Orthorhombic ZrNiSi2 from first principles

The starting structure is that of NiSi (Pnma), with 1/2 of the Ni replaced by Zr in one ordered arrangement.

How was it computed?
VASP relaxed the cell in r2SCAN, with PBE PAW potentials (Si, Ni, Zr_sv), a 450 eV cutoff, Gaussian smearing of 0.1 eV. A copy was also relaxed with PBEsol (VASP) and the machine-learned potential MACE-MPA-0.

Computing times, on virtual CPUs of a shared Intel Xeon server
Method | k-points | One run
r2SCAN (VASP) | 13×6×6 | not given
r2SCAN (GPAW) | 13×6×6 | 7.1 min on 8 CPUs
PBEsol (VASP) | 13×6×6 | not given
MACE-MPA-0 | n/a | under 1 s on 1 CPU
One run is the wall time to compute the 8-atom cell from scratch, at fixed geometry with those k-points, plus any analysis of its bands, orbitals and charges, which differs between methods.

The properties listed below are for a state with no moment on Ni. The density of states is a broadened average over interpolated bands, and can be 20% or more from the value at the Fermi level itself. The k-mesh alone can make changes of about 3% in the density of states, so its trend here is hardly resolved.

Where are the atoms?
The crystal is orthorhombic (Pmc21). Its primitive cell in extended XYZ format, in Å:
8
Lattice="0 0 2.9515 6.8133 0 0 0 5.9639 0" pbc="T T T"
Si 2.34 1.054 0
Si 1.75 4.935 1.476
Si 4.473 4.036 0
Si 5.063 1.953 1.476
Ni 2.962 2.948 1.476
Ni 3.851 5.929 1.476
Zr 0.403 2.992 0
Zr 6.411 0.01 0

What does the calculation predict?
Method | Formation energy (eV/atom) | Volume per atom (Å³) | Bulk modulus (GPa) | Density of states at E_F (states/eV per atom)
r2SCAN | −0.401 | 14.99 | n/a | 0.54
PBEsol | −0.517 | 14.72 | n/a | 0.57
MACE-MPA-0 | −0.440 | 14.97 | 136 | n/a

It has no band gap in r2SCAN, and the states at the Fermi level are mainly Zr d and Ni d.

What is known of its stability?
At 0 K, MACE-MPA-0 finds no imaginary vibration in a supercell of 64 atoms.